Relaxed structures: Sn3SSeTe

Films of Sn3SSeTe with (11-20) faces were cut to different thicknesses. Each has the bulk's composition, and bare surfaces. The in-plane lattice was held at the bulk's, and all atoms relaxed.

Sn3SSeTe (P3m1), relaxed in PBEsol (GPAW):
{"group": "P3m1", "cell": {"a": 4.228, "c": 10.317}, "sites": [["S", "1b", "1/3", "2/3", 0.1751], ["Se", "1a", 0, 0, 0.4881], ["Sn", "1a", 0, 0, 0.0234], ["Sn", "1b", "1/3", "2/3", 0.6513], ["Sn", "1c", "2/3", "1/3", 0.3229], ["Te", "1c", "2/3", "1/3", 0.8391]]}

The (11-20) surface of Sn3SSeTe (P3m1), 4.2 Å film, relaxed in r2SCAN (VASP):
12
Lattice="10.7991 0 0 0 7.4025 0 0 0 15.1178" pbc="T T F"
Sn 10.754 3.589 6.434
Sn 7.383 6.418 6.445
Sn 3.742 1.458 6.566
Te 1.647 6.054 6.578
Se 5.394 3.654 6.948
S 8.877 1.035 7.22
S 8.877 4.736 7.897
Se 5.394 7.355 8.17
Te 1.647 2.353 8.54
Sn 3.742 5.159 8.552
Sn 7.383 2.717 8.673
Sn 10.754 7.29 8.684

The (11-20) surface of Sn3SSeTe (P3m1), 4.2 Å film, relaxed in PBEsol (GPAW):
12
Lattice="10.3147 0 0 0 7.3244 0 0 0 15.1178" pbc="T T F"
Sn 10.246 3.478 6.503
Te 1.633 6.04 6.482
Sn 6.972 6.264 6.464
Sn 3.519 1.388 6.607
Se 5.207 3.705 6.846
S 8.525 1.098 7.135
S 8.525 4.76 7.983
Se 5.207 0.043 8.272
Sn 3.519 5.05 8.511
Te 1.633 2.377 8.636
Sn 10.246 7.141 8.615
Sn 6.972 2.602 8.654

The (11-20) surface of Sn3SSeTe (P3m1), 6.4 Å film, relaxed in r2SCAN (VASP):
18
Lattice="10.7991 0 0 0 7.4025 0 0 0 17.2357" pbc="T T F"
Te 1.591 6.048 6.397
Sn 3.968 1.414 6.559
Sn 10.718 3.906 6.625
Sn 7.454 6.378 6.636
Se 5.292 3.567 6.653
S 8.78 0.989 6.771
Te 1.808 2.388 8.618
Sn 7.266 2.426 8.618
Sn 3.615 4.892 8.618
S 8.963 4.991 8.618
Se 5.521 7.363 8.618
Sn 10.608 7.361 8.618
S 8.78 0.989 10.465
Se 5.292 3.567 10.583
Sn 10.718 3.906 10.611
Sn 7.454 6.378 10.599
Sn 3.968 1.414 10.677
Te 1.591 6.048 10.839

The (11-20) surface of Sn3SSeTe (P3m1), 6.4 Å film, relaxed in PBEsol (GPAW):
18
Lattice="10.3147 0 0 0 7.3244 0 0 0 17.2357" pbc="T T F"
Te 1.584 5.978 6.418
Sn 3.746 1.376 6.559
Sn 10.155 3.857 6.617
Sn 7.081 6.305 6.613
Se 5.128 3.526 6.651
S 8.457 0.981 6.775
Te 1.669 2.394 8.618
Sn 6.951 2.438 8.618
Sn 3.474 4.86 8.618
S 8.513 4.938 8.618
Se 5.234 7.301 8.618
Sn 10.164 7.266 8.618
S 8.457 0.981 10.461
Se 5.128 3.526 10.585
Sn 10.155 3.857 10.619
Sn 7.081 6.305 10.622
Sn 3.746 1.376 10.677
Te 1.584 5.978 10.818

The (11-20) surface of Sn3SSeTe (P3m1), 8.5 Å film, relaxed in r2SCAN (VASP):
24
Lattice="10.7991 0 0 0 7.4025 0 0 0 19.3535" pbc="T T F"
Sn 10.719 3.673 6.237
Sn 7.346 6.44 6.336
Sn 3.862 1.413 6.355
Te 1.629 6.08 6.411
Se 5.46 3.609 6.717
S 8.823 1.088 6.914
S 8.9 4.783 7.78
Se 5.357 7.352 8.133
Te 1.703 2.327 8.263
Sn 3.718 5.06 8.362
Sn 7.384 2.681 8.472
Sn 10.693 7.312 8.458
Sn 10.693 3.611 10.895
Sn 7.384 6.382 10.881
Sn 3.718 1.359 10.991
Te 1.703 6.029 11.091
Se 5.357 3.65 11.221
S 8.9 1.081 11.573
S 8.823 4.789 12.439
Se 5.46 7.31 12.636
Te 1.629 2.379 12.943
Sn 7.346 2.739 13.017
Sn 3.862 5.114 12.999
Sn 10.719 7.374 13.117

The (11-20) surface of Sn3SSeTe (P3m1), 8.5 Å film, relaxed in PBEsol (GPAW):
24
Lattice="10.3147 0 0 0 7.3244 0 0 0 19.3535" pbc="T T F"
Sn 10.155 3.655 6.447
Te 1.594 6.076 6.415
Sn 3.69 1.333 6.478
Sn 6.983 6.275 6.538
Se 5.283 3.611 6.659
S 8.473 1.131 6.859
S 8.52 4.803 8.14
Se 5.16 0.014 8.383
Te 1.683 2.352 8.405
Sn 3.53 4.941 8.374
Sn 6.971 2.519 8.527
Sn 10.161 7.236 8.482
Sn 6.971 6.181 10.827
Sn 10.161 3.574 10.872
Te 1.683 6.014 10.948
Sn 3.53 1.279 10.98
Se 5.16 3.676 10.97
S 8.52 1.141 11.213
S 8.473 4.793 12.495
Se 5.283 7.274 12.695
Sn 6.983 2.613 12.815
Te 1.594 2.414 12.939
Sn 3.69 4.995 12.875
Sn 10.155 7.317 12.906
